Crystal record: Mg2Hg2BeZn3S8 (Pm)

This crystal was derived from MgHgZn2S4 (R3m; itself made from ZnS by substitution) by replacing 25% of the Zn by Cd in an ordered pattern, then replacing Cd by Be.

How was it computed?
Structure relaxed by r2SCAN in the program VASP. Also run on that structure: the hybrid HSE06 (VASP). Relaxed separately: PBEsol (VASP).

Computing times, on virtual CPUs of a shared Intel Xeon server
Method | k-points | One run
r2SCAN (VASP) | 8×5×3 | 4 min on 16 CPUs
PBEsol (VASP) | 8×5×3 | 2.4 min on 8 CPUs
LAK (VASP) | 8×5×3 | 8.4 min on 12 CPUs
HSE06 (VASP) | 5×3×2 | 11 min on 16 CPUs
One run is the wall time to compute the 16-atom cell from scratch, at fixed geometry with those k-points, plus any analysis of its bands, orbitals and charges, which differs between methods.

Spin-orbit coupling is left out of the properties listed below, though the crystal holds Hg. The formation energy's elemental references include the S8 molecule. Optical values are for the mean permittivity over polarisations, from direct transitions, broadened by 0.1 eV or more, and lack excitons, local fields and phonons. They have a k-mesh of their own (12×8×4), which can leave them a few per cent off. For HSE06 they come from the transitions of r2SCAN, all moved by the difference between the direct gaps, which can jump by a few tenths of an eV where that gap changes its k-point or its bands. The onset of absorption is not the band gap. In tests on known crystals, it was typically 23% too low in PBEsol and 8% too low in r2SCAN, but 9% too high with the hybrid HSE06.

What does the calculation predict?
Band gap (eV): r2SCAN gives 1.47, HSE06 gives 2.07, PBEsol gives 1.01
Formation energy (eV/atom): r2SCAN gives −0.923, PBEsol gives −0.780
Volume per atom (Å³): r2SCAN gives 21.12, PBEsol gives 20.80
Onset of strong absorption (10 per μm), in eV: r2SCAN gives 3.26, HSE06 gives 3.67, PBEsol gives 2.89

In r2SCAN the gap is direct; the valence edge is mainly S p; the conduction edge is mainly S s and Hg s.

What is known of its stability?
At 0 K, the machine-learned potential PET-OMAD-S finds no imaginary vibration in a supercell of 64 atoms.

Where are the atoms?
The crystal is monoclinic (Pm). Its primitive cell in extended XYZ format, in Å:
16
Lattice="3.8883 0 0 0 -6.7404 0.0092 0 2.2642 -12.896" pbc="T T T"
Mg 0 -6.689 -0.226
Mg 1.944 -3.415 -0.137
S 1.944 1.148 -12.307
S 0 -2.235 -12.139
S 0 -4.538 -8.55
S 1.944 -1.051 -8.567
S 1.944 -5.61 -5.417
S 0 -2.246 -5.573
S 0 0.126 -2.677
S 1.944 -3.505 -2.584
Be 1.944 -5.585 -3.32
Zn 0 -2.249 -3.257
Zn 0 -4.516 -6.224
Zn 1.944 -1.096 -6.251
Hg 1.944 1.162 -9.815
Hg 0 -2.262 -9.601